Relaxed structures: AlSb

The amount of Te in strained AlSb was varied, by putting it in place of one Sb atom in cells of 32, 16 and 8 atoms. In each cell the atoms and the lattice normal to the strained plane relaxed.

Te substituting for Sb in AlSb (Cmc21), under +0.5% of biaxial strain in the (11-20) plane, 6.25% Te, relaxed in PBEsol (VASP):
32
Lattice="-7.1964 7.5699 0 -7.1964 -7.5699 0 -7.1964 0 8.6973" pbc="T T T"
Sb -6.283 -5.054 0.016
Sb -9.893 -2.523 0.005
Al -7.21 5.042 0.002
Sb -9.908 -6.295 2.174
Sb -13.495 -1.263 2.174
Al -10.811 -1.262 2.174
Te -6.29 -1.257 2.174
Al -3.519 -1.262 2.174
Al -14.417 1.249 2.174
Sb -9.894 1.248 2.174
Al -7.223 1.343 2.174
Al -14.406 -2.528 4.347
Sb -9.893 -2.523 4.343
Sb -13.48 2.516 4.332
Al -10.796 -5.043 4.359
Al -7.22 -2.559 4.422
Al -10.795 2.513 4.351
Sb -6.284 2.524 4.366
Sb -9.9 5.032 4.364
Al -17.991 -1.255 6.528
Al -10.795 -1.255 6.518
Sb -13.478 -1.243 6.51
Sb -17.086 1.259 6.522
Al -14.406 1.27 6.512
Sb -9.89 1.259 6.524
Al -7.209 1.27 6.534
Sb -13.478 6.327 6.536
Al -14.417 -2.559 8.624
Sb -9.9 -2.538 8.682
Al -17.992 2.513 8.695
Sb -13.48 2.524 8.68
Al -10.796 2.526 8.687

Te substituting for Sb in AlSb (Cmc21), under +0.5% of biaxial strain in the (11-20) plane, 12.5% Te, relaxed in PBEsol (VASP):
16
Lattice="7.1964 0 -4.3594 7.1964 0 4.3594 0 -7.5699 -4.3594" pbc="T T T"
Al 7.151 -6.313 -6.539
Sb 8.114 -5.059 -4.387
Al 10.802 -5.049 -4.372
Al 3.605 -5.049 -4.346
Al 7.168 -2.572 -4.283
Sb 4.517 -6.307 -2.18
Sb 11.661 -6.294 -2.18
Al 7.192 -6.22 -2.18
Al 3.662 -1.259 -2.18
Sb 8.111 -1.237 -2.18
Al 10.802 -1.247 -2.18
Al 7.168 -2.572 -0.077
Sb 8.114 -5.059 0.028
Sb 4.489 -2.53 0.009
Sb 11.685 -2.53 -0.009
Te 8.091 -1.262 2.18

Te substituting for Sb in AlSb (Cmc21), under +0.5% of biaxial strain in the (11-20) plane, 25% Te, relaxed in PBEsol (VASP):
8
Lattice="0 0 -4.4397 0 3.7849 -2.2198 14.3929 0 0" pbc="T T T"
Sb 0.882 2.514 -4.44
Al 3.601 2.521 -4.44
Te 8.109 2.514 -4.44
Al 10.862 2.514 -4.44
Sb 4.495 1.274 -2.22
Al 7.181 1.267 -2.22
Sb 11.654 1.27 -2.22
Al 14.383 1.267 -2.22
